Computed properties of Ca2AlAsO6 (Fm-3m)

This crystal was modelled from Sr2AlBiO6 (I4/m) by replacing Bi by As, then replacing Sr by Ca.

r2SCAN: meta-GGA DFT (our DFT code), gave the structure
HSE06: hybrid DFT (our DFT code), at the r2SCAN geometry
PBEsol: plane-wave DFT (our DFT code), relaxed for itself
RPA@r2SCAN: random-phase approximation (VASP), at the r2SCAN geometry

Computing times, on virtual CPUs of a shared AMD EPYC server
Method | k-points | One run
r2SCAN (our DFT code) | 6×6×6 | 18 s on 1 CPU
PBEsol (our DFT code) | 6×6×6 | 15 s on 1 CPU
M11-L (VASP) | 6×6×6 | not given
HSE06 (our DFT code) | 4×4×4 | 35 s on 1 CPU
DD-r2SCANH (VASP) | 4×4×4 | not given
RPA@r2SCAN (VASP) | n/a | not given
One run is the wall time to compute the 10-atom cell from scratch, at fixed geometry with those k-points, plus any analysis of its bands, orbitals and charges, which differs between methods. One run of DD-r2SCANH (VASP) leaves out the run for its permittivity. The RPA's time for a cell covers about twenty starts of its program, on the primitive cell and several k-meshes, which count as one run.

A machine-learned potential finds that this structure, once disturbed, distorts and gains at least 26 meV per atom. The RPA's numerical error is about 5 meV per atom in a crystal with a clear gap and 15 in one without, or at times three times that, so it doesn't resolve smaller differences.

Property | Method and value
Band gap (eV) | r2SCAN gives 2.97, HSE06 gives 4.08, PBEsol gives 2.13
Formation energy (eV/atom) | r2SCAN gives −2.691, PBEsol gives −2.538, RPA@r2SCAN gives −2.775
Volume per atom (Å³) | r2SCAN gives 10.07, PBEsol gives 10.09
Mean static permittivity | r2SCAN gives 25.5, PBEsol gives 32.1
Bulk modulus (GPa) | PBEsol gives 188
Harmonic-mean electron mass (m_e) | r2SCAN gives 0.355, PBEsol gives 0.336
Long-wavelength refractive index | r2SCAN gives 1.91, PBEsol gives 1.99

In r2SCAN the gap is direct; the valence edge is mainly O p; the conduction edge is mainly As s and Al s. The hybrid DD-r2SCANH in the program VASP disagrees on the band gap, giving 5.50 eV. The cohesive energies that follow leave out zero-point motion and spin-orbit coupling. Auxiliary-field quantum Monte Carlo (AFQMC, in our DFT code with VASP) gives a cohesive energy of 5.42 ± 0.08 eV/atom at the r2SCAN geometry, while PBEsol gives 5.71, r2SCAN gives 5.45, Hartree-Fock gives 3.34 and the RPA on Hartree-Fock's orbitals gives 5.02.

At 0 K, r2SCAN finds it unstable, with imaginary vibration at the zone centre (down to 180i cm⁻¹).

The crystal is cubic, Fm-3m (No. 225), with a = 7.386 Å. Its sites are O 24e (0, 0, 0.245); Al 4b (0, 0, 1/2); Ca 8c (1/4, 1/4, 1/4); As 4a (0, 0, 0). Al has 6 O at 1.88 Å; As has 6 O at 1.81 Å.